Relaxed structures: HfSnGe2O8

In HfSnGe2O8, one Ge atom in 8 (site 1 of 2) was replaced by Al, Ga or Sb. All runs used one cell of 48 atoms, in which the atoms and the lattice relaxed.

HfSnGe2O8 (I-4), relaxed in PBE (Quantum ESPRESSO):
{"group": "I-4", "cell": {"a": 4.866, "c": 10.785}, "sites": [["Ge", "2a", 0, 0, 0], ["Ge", "2c", 0, 0.5, 0.25], ["Hf", "2d", 0, 0.5, 0.75], ["O", "8g", 0.1763, 0.27, 0.9188], ["O", "8g", 0.1814, 0.7649, 0.3299], ["Sn", "2b", 0, 0, 0.5]]}

Al substituting for Ge (site 1 of 2) in HfSnGe2O8 (I-4), 1 in 8, spin-polarized, relaxed in PBE (Quantum ESPRESSO):
{"group": "I-4", "cell": {"a": 6.883, "c": 21.558}, "sites": [["Al", "2a", 0, 0, 0], ["Ge", "2b", 0, 0, 0.5], ["Ge", "2c", 0, 0.5, 0.25], ["Ge", "2d", 0, 0.5, 0.75], ["Ge", "8g", 0.2474, 0.2516, 0.1257], ["Hf", "8g", 0.2469, 0.2511, 0.8757], ["O", "8g", 0.0251, 0.7907, 0.3349], ["O", "8g", 0.0265, 0.291, 0.0846], ["O", "8g", 0.0275, 0.7921, 0.8348], ["O", "8g", 0.0308, 0.2886, 0.5854], ["O", "8g", 0.0458, 0.7236, 0.2093], ["O", "8g", 0.0464, 0.7225, 0.7092], ["O", "8g", 0.048, 0.223, 0.4594], ["O", "8g", 0.0508, 0.2263, 0.9593], ["Sn", "4e", 0, 0, 0.2505], ["Sn", "4f", 0, 0.5, 0.5018]]}

Ga substituting for Ge (site 1 of 2) in HfSnGe2O8 (I-4), 1 in 8, spin-polarized, relaxed in PBE (Quantum ESPRESSO):
{"group": "I-4", "cell": {"a": 6.897, "c": 21.597}, "sites": [["Ga", "2a", 0, 0, 0], ["Ge", "2b", 0, 0, 0.5], ["Ge", "2c", 0, 0.5, 0.25], ["Ge", "2d", 0, 0.5, 0.75], ["Ge", "8g", 0.2461, 0.2519, 0.126], ["Hf", "8g", 0.2465, 0.7474, 0.6248], ["O", "8g", 0.0251, 0.2911, 0.085], ["O", "8g", 0.0253, 0.7899, 0.3344], ["O", "8g", 0.0274, 0.7924, 0.8347], ["O", "8g", 0.0322, 0.2854, 0.5859], ["O", "8g", 0.0456, 0.7235, 0.2093], ["O", "8g", 0.0468, 0.7226, 0.7095], ["O", "8g", 0.0478, 0.2223, 0.4592], ["O", "8g", 0.0526, 0.2344, 0.9581], ["Sn", "4e", 0, 0, 0.2501], ["Sn", "4f", 0, 0.5, 0.5]]}

Sb substituting for Ge (site 1 of 2) in HfSnGe2O8 (I-4), 1 in 8, spin-polarized, relaxed in PBE (Quantum ESPRESSO):
48
Lattice="4.8661 -4.8794 0 -4.9125 -4.9259 0 -0.0232 -4.9026 -10.9674" pbc="T T T"
Sb -0.023 -4.898 -10.666
Ge -0.046 -9.801 -10.641
O 1.47 -10.786 -10.103
O -1.562 -8.816 -10.103
O -3.354 -10.954 -9.966
O 3.262 -8.647 -9.966
O -0.89 -10.941 -9.029
O 0.798 -8.66 -9.029
O -3.984 -8.609 -9.049
O -0.974 -6.113 -9.049
Ge -0.054 -12.244 -8.163
Hf -2.456 -9.832 -8.2
Hf 2.364 -9.769 -8.2
Ge -0.039 -7.357 -8.163
O 1.241 -11.334 -7.341
O -1.333 -8.267 -7.341
O 3.578 -8.25 -7.342
O 1.242 -6.425 -7.342
O -1.467 -10.782 -6.376
O -3.516 -8.853 -6.375
O 1.375 -8.82 -6.376
O -1.443 -5.869 -6.375
Ge -2.479 -7.361 -5.824
Ge 2.41 -7.338 -5.817
Sn -0.023 -4.898 -5.25
Sn -0.046 -9.801 -5.235
O -1.247 -8.177 -4.665
O 3.652 -8.143 -4.667
O -3.711 -6.545 -4.665
O 1.168 -6.533 -4.667
O 1.053 -8.951 -3.578
O -1.124 -5.768 -3.574
O 3.767 -5.724 -3.578
O 1.078 -4.028 -3.574
Hf 0.008 -7.326 -2.775
Ge -2.472 -4.932 -2.777
Ge 2.426 -4.864 -2.777
Hf -0.054 -2.47 -2.775
O 1.564 -6.194 -1.983
O -1.61 -3.602 -1.983
O -1.6 -8.48 -1.93
O -3.358 -6.241 -1.93
O 0.815 -8.391 -0.955
O -0.861 -1.405 -0.955
O -0.845 -6.148 -0.82
O 0.799 -3.648 -0.82
Sn -2.479 -7.361 -0.302
Sn 2.41 -7.338 -0.273
